Relaxed structures: PbFe2SnO6

In PbFe2SnO6, one Pb atom in 4 was replaced by Al or Bi. All runs used one cell of 40 atoms, in which the atoms and the lattice relaxed.

PbFe2SnO6 (R3), spin-polarized, relaxed in PBEsol (VASP):
{"group": "R3", "cell": {"a": 5.386, "c": 14.1}, "sites": [["Fe", "3a", 0, 0, 0.2767], ["Fe", "3a", 0, 0, 0.7829], ["O", "9b", 0.0036, 0.6423, 0.5444], ["O", "9b", 0.0174, 0.4488, 0.0497], ["Pb", "3a", 0, 0, 0.0151], ["Sn", "3a", 0, 0, 0.4892]]}

Al substituting for Pb in PbFe2SnO6 (R3), 1 in 4, spin-polarized, relaxed in PBEsol (VASP):
{"group": "R3", "cell": {"a": 10.669, "c": 13.929}, "sites": [["Al", "3a", 0, 0, 0.0127], ["Fe", "3a", 0, 0, 0.2185], ["Fe", "3a", 0, 0, 0.7221], ["Fe", "9b", 0.0069, 0.5016, 0.7223], ["Fe", "9b", 0.1699, 0.8262, 0.5538], ["O", "9b", 0.0005, 0.1445, 0.1112], ["O", "9b", 0.0028, 0.6792, 0.4612], ["O", "9b", 0.0089, 0.2937, 0.9488], ["O", "9b", 0.0096, 0.8371, 0.9531], ["O", "9b", 0.0515, 0.8896, 0.6166], ["O", "9b", 0.1523, 0.4818, 0.1217], ["O", "9b", 0.173, 0.018, 0.7852], ["O", "9b", 0.1827, 0.1243, 0.282], ["Pb", "9b", 0.1676, 0.3353, 0.3194], ["Sn", "3a", 0, 0, 0.5086], ["Sn", "9b", 0.0044, 0.4997, 0.5093]]}

Bi substituting for Pb in PbFe2SnO6 (R3), 1 in 4, spin-polarized, relaxed in PBEsol (VASP):
{"group": "R3", "cell": {"a": 10.788, "c": 14.067}, "sites": [["Bi", "3a", 0, 0, 0.9952], ["Fe", "3a", 0, 0, 0.2212], ["Fe", "3a", 0, 0, 0.7237], ["Fe", "9b", 0.1656, 0.3336, 0.5496], ["Fe", "9b", 0.1685, 0.8313, 0.0561], ["O", "9b", 0.0012, 0.6806, 0.4568], ["O", "9b", 0.0016, 0.1808, 0.4559], ["O", "9b", 0.008, 0.7945, 0.95], ["O", "9b", 0.0089, 0.1592, 0.1186], ["O", "9b", 0.0098, 0.2865, 0.9493], ["O", "9b", 0.0502, 0.8913, 0.6172], ["O", "9b", 0.1688, 0.0141, 0.7885], ["O", "9b", 0.178, 0.1211, 0.2837], ["Pb", "9b", 0.1675, 0.337, 0.3188], ["Sn", "3a", 0, 0, 0.5115], ["Sn", "9b", 0.0009, 0.5011, 0.5102]]}
